Crystal record: Ni2VSi (Pmc21)

Ni2VSi was modelled from Ni2GeSi (Pmc21; itself made from NiGe by substitution) by replacing Ge by V.

r2SCAN: meta-GGA DFT (VASP), gave the structure
PBEsol: plane-wave DFT (VASP), relaxed for itself
MACE-MPA-0: machine-learned potential, relaxed for itself

Computing times, on virtual CPUs of a shared Intel Xeon server
Method | k-points | One run
r2SCAN (VASP) | 11×6×7 | 5.8 min on 2 CPUs
PBEsol (VASP) | 11×6×7 | 2.7 min on 1 CPU
LAK (VASP) | 11×6×7 | 12 min on 2 CPUs
MACE-MPA-0 | n/a | under 1 s on 1 CPU
One run is the wall time to compute the 8-atom cell from scratch, at fixed geometry with those k-points, plus any analysis of its bands, orbitals and charges, which differs between methods.

The cell's proportions changed by 34% as it relaxed. A machine-learned potential finds that this structure, once disturbed, distorts and gains at least 25 meV per atom. The properties listed below are for a state with no moment on Ni. The density of states is a broadened average over interpolated bands, and can be 20% or more from the value at the Fermi level itself.

Orthorhombic, Pmc21 (No. 26), with a = 3.820 Å, b = 5.436 Å, c = 4.493 Å
Si 2a (0, 0.450, 0.165)
Ni 2b (1/2, 0.388, 0.444), 2a (0, 0.101, 0.450)
V 2b (1/2, 0.143, 0.940)

Property | r2SCAN | PBEsol | MACE-MPA-0
Formation energy (eV/atom) | −0.270 | −0.325 | −0.299
Volume per atom (Å³) | 11.66 | 11.47 | 11.46
Density of states at E_F (states/eV per atom) | 0.70 | 0.84 | n/a

It has no band gap in r2SCAN, and the states at the Fermi level are mainly V d and Ni d.

At 0 K, MACE-MPA-0 finds it unstable against strain.